Computed properties of NbNiAl2 (Fm-3m)

The starting structure is that of NbAl3 (I4/mmm), with 1/3 of the Al replaced by Ni in one ordered arrangement.

Method
Quantum ESPRESSO relaxed the cell in PBE, with PseudoDojo 0.4.1 norm-conserving PBE pseudopotentials, cutoffs of 100 Ry for the orbitals and 400 Ry for the density, and Gaussian smearing of 0.1 eV. A copy was also relaxed with the machine-learned potential MACE-MPA-0 and r2SCAN (our DFT code).

Computing times, on virtual CPUs of a shared Intel Xeon (Granite Rapids) server
Method | k-points | One run
PBE (Quantum ESPRESSO) | 11×11×11 | 84 s on 4 CPUs
r2SCAN (our DFT code) | 11×11×11 | not given
MACE-MPA-0 | n/a | under 1 s on 1 CPU
One run is the wall time to compute the 4-atom cell from scratch, at fixed geometry with those k-points, plus any analysis of its bands, orbitals and charges, which differs between methods.

A machine-learned potential finds that this structure, once disturbed, distorts and gains at least 192 meV per atom. The density of states is a broadened average over interpolated bands, and can be 20% or more from the value at the Fermi level itself. The properties listed below are for a state with no moment on Ni. The Fermi velocity is from interpolated bands, which at times puts it 10 to 20% too low.

Structure
The crystal is cubic (Fm-3m). Its primitive cell in POSCAR format:
NbNiAl2
1.0
0 -4.358 0
-4.358 0 0
2.179 -2.179 -3.0816
Al Ni Nb
2 1 1
Direct
0.75 0.75 0.5
0.25 0.25 0.5
0.5 0.5 0
0 0 0

Properties
Formation energy (eV/atom): PBE gives −0.166, MACE-MPA-0 gives −0.174, r2SCAN gives −0.167
Volume per atom (Å³): PBE gives 14.63, MACE-MPA-0 gives 14.08, r2SCAN gives 14.32
Bulk modulus (GPa): MACE-MPA-0 gives 147
Density of states at E_F (states/eV per atom): PBE gives 1.00, r2SCAN gives 0.88
Highest phonon at Γ (cm⁻¹): MACE-MPA-0 gives 311, r2SCAN gives 329
Mean Fermi velocity (10⁵ m/s): PBE gives 2.7, r2SCAN gives 3.0

It has no band gap in PBE, and the states at the Fermi level are mainly Nb d.

Stability
At 0 K, r2SCAN finds no imaginary vibration at the zone centre, though MACE-MPA-0 finds it unstable, with imaginary vibration in a supercell of 32 atoms (down to 113i cm⁻¹).